Relaxed structures from a DFT study of 2H-MoSe2 (P63/mmc) with N on 2.08% of the Se sites (6.7×10²⁰ cm⁻³); bulk layered crystal, periodic array of neutral dopants, at the undoped r2SCAN+rVV10 lattice

They can include metastable forms, forms that only their symmetry keeps from distorting, and reference structures, such as a clean host or a free molecule. Many lattices were held, and may come from another functional.

A doped cell (24 Mo, 1 N and 47 Se atoms, net moment 0.6 μB), relaxed in r2SCAN+rVV10 on the undoped crystal's lattice:
72
Lattice="9.916 -5.725 0 0 -11.45 0 0 0 -13.0926" pbc="T T T"
Se 6.61 -13.362 -11.475
Se 1.658 -10.503 -11.474
Se 4.958 -10.499 -11.475
Se 8.263 -10.5 -11.475
Se 0 -7.631 -11.474
Se 3.306 -7.637 -11.475
Se 6.611 -7.638 -11.475
Se 1.653 -4.775 -11.475
Se 4.958 -4.774 -11.475
Se 8.258 -4.778 -11.474
Se 0.001 -1.913 -11.475
Se 3.305 -1.913 -11.474
Mo 4.958 -12.408 -9.813
Mo 8.263 -12.409 -9.812
Mo 0 -9.546 -9.823
Mo 3.306 -9.545 -9.812
Mo 6.611 -9.546 -9.813
Mo 1.653 -6.684 -9.812
Mo 4.958 -6.683 -9.813
Mo 8.264 -6.684 -9.813
Mo 0 -3.821 -9.814
Mo 3.305 -3.821 -9.813
Mo 6.611 -3.82 -9.812
Mo 1.653 -0.958 -9.812
Se 8.269 -16.222 -8.155
Se 6.611 -13.363 -8.152
Se 1.647 -10.497 -8.155
Se 4.957 -10.499 -8.153
Se 8.264 -10.501 -8.153
Se 0 -7.645 -8.153
Se 3.305 -7.638 -8.152
Se 6.612 -7.637 -8.154
Se 1.653 -4.776 -8.153
Se 4.959 -4.774 -8.153
Se 0 -1.912 -8.153
Se 3.305 -1.912 -8.153
Se 6.682 -15.264 -4.923
Se 8.304 -12.456 -4.924
Se 4.958 -12.395 -4.947
Se 1.621 -12.332 -4.923
Se 3.234 -9.539 -4.923
Se 6.611 -9.533 -4.946
Se 1.613 -6.731 -4.924
Se 4.958 -6.671 -4.947
Se 8.296 -6.607 -4.923
Se 0 -3.808 -4.947
Se 3.305 -3.808 -4.946
N 0 -9.534 -4.169
Mo 6.611 -13.351 -3.281
Mo 3.303 -13.341 -3.29
Mo 4.949 -10.491 -3.29
Mo 8.271 -10.495 -3.29
Mo 3.305 -7.626 -3.281
Mo 6.614 -7.615 -3.29
Mo 1.645 -4.771 -3.29
Mo 4.967 -4.766 -3.29
Mo 0.001 -1.901 -3.28
Mo 8.386 -16.142 -3.232
Mo 1.53 -10.418 -3.231
Mo 0 -7.768 -3.231
Se 6.619 -15.263 -1.625
Se 1.652 -12.388 -1.623
Se 4.954 -12.395 -1.627
Se 8.27 -12.403 -1.624
Se 3.298 -9.538 -1.624
Se 6.611 -9.533 -1.642
Se 1.646 -6.678 -1.624
Se 4.962 -6.67 -1.627
Se 8.265 -6.663 -1.623
Se 0 -3.816 -1.626
Se 3.305 -3.809 -1.642
Se 0 -9.535 -1.383
